Relaxed structures: W2Mo

Films of W2Mo were cut with (001), (100), (110) or (101) faces. Each has the bulk's composition, and bare surfaces. Indices refer to the conventional cell of the ordered crystal (I4/mmm). On the cubic axes of the simpler crystal in which Mo and W aren't told apart, (001) is of the type {100}, (100) is of the type {100}, (110) is of the type {110} and (101) is of the type {310}. The in-plane lattice was held at the bulk's, and all atoms relaxed.

W2Mo (I4/mmm), relaxed in r2SCAN:
{"group": "I4/mmm", "cell": {"a": 3.162, "c": 9.483}, "sites": [["Mo", "2a", 0, 0, 0], ["W", "4e", 0, 0, 0.3335]]}

W2Mo (I4/mmm), relaxed in r2SCAN+SOC:
{"group": "I4/mmm", "cell": {"a": 3.163, "c": 9.487}, "sites": [["Mo", "2a", 0, 0, 0], ["W", "4e", 0, 0, 0.3336]]}

The (001) surface of W2Mo (I4/mmm), 9.4 Å film, relaxed in r2SCAN:
6
Lattice="3.1624 0 0 0 3.1624 0 0 0 20.8704" pbc="T T F"
W 0 0 6.661
Mo 1.581 1.581 8.032
W 0 0 9.665
W 1.581 1.581 11.205
Mo 0 0 12.839
W 1.581 1.581 14.21

The (001) surface of W2Mo (I4/mmm), 9.4 Å film, relaxed in r2SCAN+SOC:
6
Lattice="3.1627 0 0 0 3.1627 0 0 0 20.8704" pbc="T T F"
W 0 0 6.659
Mo 1.581 1.581 8.027
W 0 0 9.669
W 1.581 1.581 11.202
Mo 0 0 12.843
W 1.581 1.581 14.211

The (100) surface of W2Mo (I4/mmm), 11.0 Å film, relaxed in r2SCAN:
21
Lattice="9.4828 0 0 0 3.1624 0 0 0 22.4352" pbc="T T F"
Mo 4.741 1.581 6.609
W 1.591 1.581 6.654
W 7.892 1.581 6.654
Mo 0 0 8.046
W 3.168 0 8.031
W 6.315 0 8.031
W 1.578 1.581 9.651
Mo 4.741 1.581 9.651
W 7.904 1.581 9.651
Mo 0 0 11.218
W 3.165 0 11.218
W 6.318 0 11.218
W 1.578 1.581 12.785
Mo 4.741 1.581 12.784
W 7.904 1.581 12.785
Mo 0 0 14.389
W 3.168 0 14.405
W 6.315 0 14.405
W 1.591 1.581 15.782
Mo 4.741 1.581 15.826
W 7.892 1.581 15.782

The (100) surface of W2Mo (I4/mmm), 11.0 Å film, relaxed in PBEsol:
21
Lattice="9.4337 0 0 0 3.1454 0 0 0 22.4352" pbc="T T F"
Mo 4.717 1.573 6.628
W 1.569 1.573 6.665
W 7.864 1.573 6.665
W 3.152 0 8.046
W 6.282 0 8.046
Mo 0 0 8.066
W 1.571 1.573 9.654
Mo 4.717 1.573 9.652
W 7.863 1.573 9.654
Mo 0 0 11.218
W 3.151 0 11.218
W 6.283 0 11.218
W 1.571 1.573 12.781
Mo 4.717 1.573 12.783
W 7.863 1.573 12.781
Mo 0 0 14.369
W 3.152 0 14.389
W 6.282 0 14.389
W 1.569 1.573 15.771
Mo 4.717 1.573 15.807
W 7.864 1.573 15.771

The (100) surface of W2Mo (I4/mmm), 11.0 Å film, relaxed in r2SCAN+SOC:
21
Lattice="9.4868 0 0 0 3.1627 0 0 0 22.4352" pbc="T T F"
W 1.587 1.581 6.65
Mo 4.743 1.581 6.606
W 7.9 1.581 6.65
Mo 0 0 8.04
W 3.172 0 8.028
W 6.315 0 8.028
W 1.58 1.581 9.65
Mo 4.743 1.581 9.65
W 7.907 1.581 9.65
Mo 0 0 11.218
W 3.167 0 11.218
W 6.319 0 11.218
W 1.58 1.581 12.785
Mo 4.743 1.581 12.785
W 7.907 1.581 12.785
Mo 0 0 14.395
W 3.172 0 14.407
W 6.315 0 14.407
W 1.587 1.581 15.785
Mo 4.743 1.581 15.83
W 7.9 1.581 15.785

The (110) surface of W2Mo (I4/mmm), 11.1 Å film, relaxed in r2SCAN:
15
Lattice="4.4723 0 0 -2.2362 4.7414 0 0 0 21.8956" pbc="T T F"
Mo 2.236 0 6.534
W 0 1.586 6.567
W 2.236 3.155 6.567
Mo 0 0 8.698
W 2.236 1.579 8.704
W 0 3.163 8.704
Mo 2.236 0 10.948
W 0 1.579 10.948
W 2.236 3.163 10.948
Mo 0 0 13.197
W 2.236 1.579 13.192
W 0 3.163 13.192
W 0 1.586 15.328
W 2.236 3.155 15.328
Mo 2.236 0 15.361

The (110) surface of W2Mo (I4/mmm), 11.1 Å film, relaxed in PBEsol:
15
Lattice="4.4483 0 0 -2.2242 4.7168 0 0 0 21.8956" pbc="T T F"
Mo 2.224 0 6.561
W 0 1.577 6.586
W 2.224 3.14 6.586
Mo 0 0 8.711
W 2.224 1.57 8.716
W 0 3.147 8.716
Mo 2.224 0 10.948
W 0 1.569 10.948
W 2.224 3.147 10.948
Mo 0 0 13.185
W 2.224 1.57 13.18
W 0 3.147 13.18
Mo 2.224 0 15.335
W 0 1.577 15.31
W 2.224 3.14 15.31

The (110) surface of W2Mo (I4/mmm), 11.1 Å film, relaxed in r2SCAN+SOC:
15
Lattice="4.4727 0 0 -2.2364 4.7434 0 0 0 21.8956" pbc="T T F"
Mo 2.236 0 6.528
W 0 1.586 6.566
W 2.236 3.158 6.566
Mo 0 0 8.699
W 2.236 1.578 8.704
W 0 3.165 8.704
Mo 2.236 0 10.948
W 0 1.579 10.948
W 2.236 3.164 10.948
Mo 0 0 13.196
W 2.236 1.578 13.191
W 0 3.165 13.191
W 0 1.586 15.33
W 2.236 3.158 15.33
Mo 2.236 0 15.368

The (101) surface of W2Mo (I4/mmm), 11.9 Å film, relaxed in r2SCAN:
12
Lattice="3.1624 0 0 -1.5812 4.9981 0 0 0 23.9425" pbc="T T F"
W 0 4.034 6.692
Mo 0 0.928 7.467
W 1.581 2.975 8.458
W 1.581 0.005 9.479
Mo 0 2.006 10.469
W 1.581 3.996 11.472
W 1.581 0.99 12.471
Mo 0 2.98 13.474
W 1.581 4.981 14.464
W 1.581 2.011 15.485
Mo 0 4.058 16.476
W 0 0.952 17.251

The (101) surface of W2Mo (I4/mmm), 11.9 Å film, relaxed in PBEsol:
12
Lattice="3.1454 0 0 -1.5727 4.9721 0 0 0 23.9425" pbc="T T F"
W 0 4.008 6.718
Mo 0 0.933 7.486
W 1.573 2.954 8.481
W 1.573 0.005 9.489
Mo 0 1.997 10.476
W 1.573 3.975 11.477
W 1.573 0.985 12.466
Mo 0 2.963 13.467
W 1.573 4.955 14.454
W 1.573 2.006 15.462
Mo 0 4.027 16.457
W 0 0.952 17.225

The (101) surface of W2Mo (I4/mmm), 11.9 Å film, relaxed in r2SCAN+SOC:
12
Lattice="3.1627 0 0 -1.5814 5 0 0 0 23.9425" pbc="T T F"
W 0 4.038 6.688
Mo 0 0.934 7.463
W 1.581 2.976 8.462
W 1.581 0.005 9.477
Mo 0 2.004 10.47
W 1.581 3.997 11.473
W 1.581 0.991 12.47
Mo 0 2.984 13.472
W 1.581 4.983 14.466
W 1.581 2.012 15.481
Mo 0 4.054 16.48
W 0 0.95 17.254
